Relaxed structures: WVS3Se

In WVS3Se, one S atom in 12 (site 2 of 3) was replaced by Cl or As. All runs used one cell of 24 atoms, in which the atoms and the lattice relaxed.

Cl substituting for S (site 2 of 3) in WVS3Se (Imm2), 1 in 12, spin-polarized, relaxed in r2SCAN+D3(BJ):
24
Lattice="6.3958 0 0 -3.1979 0.0008 -5.5358 -1.599 12.4657 2.7662" pbc="T T T"
Cl 0 1.536 -3.692
S 3.198 1.474 -3.692
W -3.198 6.238 -3.688
W 0 6.238 -3.689
S 0 4.686 -1.846
S 3.198 4.685 -1.846
S -0.001 7.787 -1.84
S 3.199 7.787 -1.841
V -3.25 12.457 -1.837
V 0.051 12.457 -1.837
Se 1.599 1.591 -0.925
Se 4.797 1.591 -0.925
W -1.599 6.233 -0.922
W 1.6 6.235 -0.922
S -1.599 11.044 -0.929
S 1.599 10.966 -0.943
S 1.599 4.685 0.926
S 4.797 4.685 0.926
S 1.599 7.786 0.922
S 4.797 7.785 0.921
V 1.599 12.44 0.874
V -1.599 12.453 0.937
Se -0.01 10.844 1.849
Se 3.208 10.844 1.849

Cl substituting for S (site 2 of 3) in WVS3Se (Imm2), 1 in 12, spin-polarized, relaxed in rVV10:
24
Lattice="6.4854 0 0 -3.2427 -0.0003 -5.6141 -1.6214 12.507 2.8077" pbc="T T T"
S 3.242 1.509 -3.739
Cl 0 1.554 -3.744
W -3.243 6.261 -3.739
W 0.001 6.26 -3.74
S 0.001 4.684 -1.87
S 3.243 4.683 -1.871
S -0.001 7.834 -1.866
S 3.244 7.834 -1.866
V -3.329 12.491 -1.83
V 0.085 12.491 -1.83
S 1.621 10.965 -0.952
S -1.622 11.081 -0.954
Se 1.626 1.597 -0.932
Se 4.858 1.597 -0.932
W -1.622 6.256 -0.934
W 1.622 6.258 -0.934
S 1.621 4.684 0.94
S 4.865 4.683 0.94
S 1.622 7.832 0.936
S 4.864 7.832 0.935
V -1.622 12.489 0.933
V 1.621 12.476 0.854
Se -0.004 10.87 1.874
Se 3.246 10.87 1.874

As substituting for S (site 2 of 3) in WVS3Se (Imm2), 1 in 12, spin-polarized, relaxed in r2SCAN+D3(BJ):
24
Lattice="6.4178 -0.0001 0 -3.2089 0.0014 -5.525 -1.6045 12.4824 2.7595" pbc="T T T"
S 3.209 1.442 -3.684
As 0 1.698 -3.702
W -3.209 6.26 -3.684
W 0 6.259 -3.684
S 0 4.71 -1.843
S 3.209 4.708 -1.843
S 0 7.807 -1.838
S 3.209 7.807 -1.838
V -3.228 12.422 -1.811
V 0.019 12.422 -1.812
Se 1.61 1.589 -0.924
Se 4.807 1.589 -0.924
W -1.605 6.256 -0.922
W 1.604 6.257 -0.922
S -1.605 11.001 -0.93
S 1.604 10.954 -0.91
S 1.604 4.708 0.923
S 4.814 4.708 0.923
S 1.605 7.804 0.92
S 4.813 7.805 0.919
V -1.605 12.424 0.891
V 1.605 12.461 0.883
Se 0.006 10.839 1.835
Se 3.203 10.839 1.835

As substituting for S (site 2 of 3) in WVS3Se (Imm2), 1 in 12, spin-polarized, relaxed in rVV10:
24
Lattice="6.4991 -0.0001 0 -3.2495 0.0012 -5.6106 -1.625 12.5891 2.8028" pbc="T T T"
As 0 1.728 -3.754
S 3.25 1.47 -3.742
W -3.25 6.312 -3.741
W 0 6.31 -3.741
S 0 4.737 -1.872
S 3.249 4.734 -1.873
S -0.001 7.884 -1.868
S 3.25 7.884 -1.867
V -3.253 12.533 -1.815
V 0.002 12.533 -1.815
Se 1.629 1.599 -0.936
Se 4.87 1.599 -0.936
W -1.625 6.308 -0.936
W 1.625 6.308 -0.936
S 1.624 11.048 -0.937
S -1.625 11.079 -0.942
S 1.623 4.735 0.937
S 4.876 4.735 0.937
S 1.625 7.88 0.933
S 4.874 7.882 0.933
V -1.625 12.527 0.877
V 1.624 12.579 0.879
Se 0.004 10.928 1.871
Se 3.245 10.928 1.871
